Tetragonal Fe4Ni5 from first principles

The starting structure is a calculated one from the Alexandria database (agm003267025).

Method
The geometry is from r2SCAN (our DFT code, 500 eV cutoff) under symmetry constraints. Values from the hybrid HSE06 (our DFT code) follow a separate relaxation.

Computing times, on virtual CPUs of a shared AMD EPYC server
Method | k-points | One run
r2SCAN (our DFT code) | 9×9×9 | 2.2 min on 1 CPU
MS0 (VASP) | 9×9×9 | not given
r2SCAN+rVV10 (our DFT code) | 9×9×9 | 1.7 min on 1 CPU
HSE06 (our DFT code) | 9×9×9 | 90 s on 16 CPUs
PBEsol+DMFT (w2dynamics) | 10×10×10 | not given
One run is the wall time to compute the 9-atom cell from scratch, at fixed geometry with those k-points, plus any analysis of its bands, orbitals and charges, which differs between methods. DMFT's k-points and times are for primitive cells, which can have fewer atoms, and one run covers its bands and all the iterations of its loop.

r2SCAN tends to overstate a metal's moments. HSE06 tends to make a metal's bands too wide and its moments too large, so a GGA is often nearer to measurement. The density of states is a broadened average over interpolated bands, and can be 20% or more from the value at the Fermi level itself. Bulk Fe4Ni5 was computed with parallel spins. At its relaxed geometry under PBEsol, the lower of two antiparallel starts ends about 50 meV per magnetic atom higher, and no other order was tried.

Structure
The crystal is tetragonal (I4/mmm). Its primitive cell in JSON:
{"lattice_angstrom": [[-3.8112, 3.8112, 1.7312], [3.8112, -3.8112, 1.7312], [3.8112, 3.8112, -1.7312]], "species": ["Fe", "Fe", "Fe", "Fe", "Ni", "Ni", "Ni", "Ni", "Ni"], "fractional": [[0.0, 0.3249, 0.3249], [0.0, 0.6751, 0.6751], [0.3249, 0.0, 0.3249], [0.6751, 0.0, 0.6751], [0.0, 0.0, 0.0], [0.3353, 0.3353, 0.6707], [0.6647, 0.6647, 0.3293], [0.3353, 0.6647, 0.0], [0.6647, 0.3353, 0.0]]}

Properties
Method | Formation energy (eV/atom) | Spin moment per atom (μB) | Volume per atom (Å³) | Density of states at E_F (states/eV per atom)
r2SCAN | −0.080 | 1.72 | 11.18 | 0.87
HSE06 | −0.201 | 1.92 | 11.72 | 0.25

It has no band gap in r2SCAN, and the states at the Fermi level are mainly Fe d and Ni d. It has none in HSE06 either. LDA in the program Quantum ESPRESSO disagrees on the density of states at E_F, giving 1.09 states/eV per atom. Dynamical mean-field theory (PBEsol+DMFT in w2dynamics; U = 6.6 eV and J = 0.82 eV on Fe d; U = 8.5 eV and J = 0.93 eV on Ni d) describes the paramagnet at 600 K. Such results depend on U and J. The paramagnet is a bad metal, in which d electrons of Fe scatter too strongly to form quasiparticles, so it has no mass enhancement. It has unscreened d moments of up to 2.3 μB.

Experiment
The measured saturation moment per atom is 1.666 μB at 2 K (Wang, 2012; on samples of about this composition whose sites are disordered; it includes the orbital moment), while r2SCAN gives 1.72 μB.

Stability
At 0 K, r2SCAN finds it unstable against strain, though PBEsol in our DFT code finds no imaginary vibration at the zone centre.